Crystal record: LuZn4FeO7 (P63/mmc)

The starting structure is Materials Project mp-1222463. With the Lu_3 pseudopotential, Lu's bonds to O and F come out up to about 1% shorter than in all-electron runs with the same functional, and volumes up to 4% smaller.

VASP relaxed the atoms and the lattice in PBE+U, with PBE PAW potentials (O, Fe_pv, Zn, Lu_3), a 520 eV cutoff, Gaussian smearing of 0.05 eV, U = 5.3 eV on Fe d and 8×8×1 k-points along the computed cell's own vectors. r2SCAN was run once at that geometry, with no U, from the same starting spins. The spins are collinear and spin–orbit coupling is left out, so no moment has an orbital part. An atom's moment is the part within a sphere round it, so the atoms' moments needn't add up to the cell's. In a test, such moments on V to Ni lay typically 0.2 to 0.4 μB from measured ordered moments. In a test, a search of spin orders like the one below ended with antiparallel spins for three in four known antiferromagnets, and with parallel ones for seven in eight ferromagnets.

Computing times, on virtual CPUs of a shared Intel Xeon server
Method | k-points | Work | Runs | Total CPU time
PBE+U (VASP) | 8×8×1 | 1 cell of 26 atoms, relaxed | 3 | 1.8 h
r2SCAN (VASP) | 8×8×1 | 1 cell of 26 atoms, fixed geometry | 1 | 78 min
A total includes any relaxation, mostly from another method's geometry, and further runs for band edges, spin states, other properties or references, whose cells and meshes can differ.

The PBE+U formation energy is against the pure elements, each relaxed by the same method but with no U on Fe. It includes the fitted corrections of Wang et al. (2021) that the Materials Project uses: −0.687 eV for each O and −2.256 eV for each Fe. In a test on known compounds, such values lay typically 0.05 eV per atom from measured enthalpies, and over 0.18 in one case of ten. It doesn't show whether the crystal is stable against other compounds.

The crystal is hexagonal (P63/mmc). Its 26-atom cell in POSCAR format:
LuZn4FeO7
1.0
3.3628 0 0
-1.6814 2.9123 0
0 0 33.2529
O Fe Zn Lu
14 2 8 2
Direct
0 0 0.8898
0 0 0.1102
0 0 0.3898
0 0 0.6102
0.6667 0.3333 0.8113
0.3333 0.6667 0.1887
0.3333 0.6667 0.3113
0.6667 0.3333 0.6887
0.6667 0.3333 0.9677
0.3333 0.6667 0.0323
0.3333 0.6667 0.4677
0.6667 0.3333 0.5323
0 0 0.75
0 0 0.25
0.6667 0.3333 0.75
0.3333 0.6667 0.25
0.6667 0.3333 0.9081
0.3333 0.6667 0.0919
0.3333 0.6667 0.4081
0.6667 0.3333 0.5919
0 0 0.8297
0 0 0.1703
0 0 0.3297
0 0 0.6703
0 0 0
0 0 0.5

Spin moments in μB, in the same order of atoms:
PBE+U: 0.01 0.01 0.01 0.01 0.10 0.10 0.10 0.10 0.00 0.00 0.00 0.00 0.27 0.27 4.32 4.32 0.00 0.00 0.00 0.00 0.01 0.01 0.01 0.01 0.00 0.00
r2SCAN: 0.01 0.01 0.01 0.01 0.13 0.13 0.13 0.13 0.00 0.00 0.00 0.00 0.37 0.37 4.14 4.14 0.00 0.00 0.00 0.00 0.01 0.01 0.01 0.01 0.00 0.00

Net spin moment of the 26-atom cell: PBE+U gives 10.00 μB, r2SCAN gives 9.98 μB
Formation energy: PBE+U gives −2.189 eV/atom
Volume: PBE+U gives 12.53 Å³ per atom

In PBE+U the state given has parallel spins, and a gap at the computed k-points. Its spins started with sizes of 5 μB on Fe. The crystal was first relaxed from a start with parallel spins, and one other pattern of signs was then tried at that geometry. The first state is the one given. The other had antiparallel spins that cancel, and lay within 1 meV per atom of Fe of it, above or below. So small a difference leaves the true order open. The relaxation kept the symmetry of the atoms and their starting spins. Any distortions of under 0.02 Å were then averaged out.